Relaxed structures: Sr11In3Al4

One point defect at a time was put into Sr11In3Al4: In-on-Sr antisite (6-fold site); Sr vacancy (14-fold site). The perfect cell has 36 atoms. Its lattice was held, and the atoms relaxed.

Sr11In3Al4 (Fm-3m), relaxed in PBEsol (VASP):
{"group": "Fm-3m", "cell": {"a": 17.309}, "sites": [["Al", "32f", 0.1945, 0.1945, 0.3055], ["In", "24e", 0, 0, 0.2202], ["Sr", "4a", 0, 0, 0], ["Sr", "4b", 0, 0, 0.5], ["Sr", "32f", 0.1309, 0.1309, 0.1309], ["Sr", "48i", 0, 0.1686, 0.3314]]}

A neutral In-on-Sr antisite (6-fold site) in Sr11In3Al4 (Fm-3m), 36-atom cell, relaxed in PBEsol (VASP):
{"group": "R3m", "cell": {"a": 12.239, "c": 29.98}, "sites": [["Al", "3a", 0, 0, 0.3031], ["Al", "3a", 0, 0, 0.6944], ["Al", "9b", 0.0738, 0.1476, 0.2278], ["Al", "9b", 0.1479, 0.074, 0.769], ["In", "3a", 0, 0, 0.1344], ["In", "9b", 0.0456, 0.5228, 0.7403], ["In", "9b", 0.1835, 0.3669, 0.5909], ["Sr", "3a", 0, 0, 0.0161], ["Sr", "3a", 0, 0, 0.5044], ["Sr", "3a", 0, 0, 0.8718], ["Sr", "9b", 0.0195, 0.5098, 0.3753], ["Sr", "9b", 0.1095, 0.5547, 0.0567], ["Sr", "9b", 0.172, 0.344, 0.9555], ["Sr", "9b", 0.2182, 0.4363, 0.2794], ["Sr", "18c", 0.0093, 0.3375, 0.8319]]}

A neutral Sr vacancy (14-fold site) in Sr11In3Al4 (Fm-3m), 36-atom cell, relaxed in PBEsol (VASP):
{"group": "Fm-3m", "cell": {"a": 17.309}, "sites": [["Al", "32f", 0.1945, 0.1945, 0.3055], ["In", "24e", 0, 0, 0.2322], ["Sr", "4b", 0, 0, 0.5], ["Sr", "32f", 0.1268, 0.1268, 0.1268], ["Sr", "48i", 0, 0.1691, 0.3309]]}
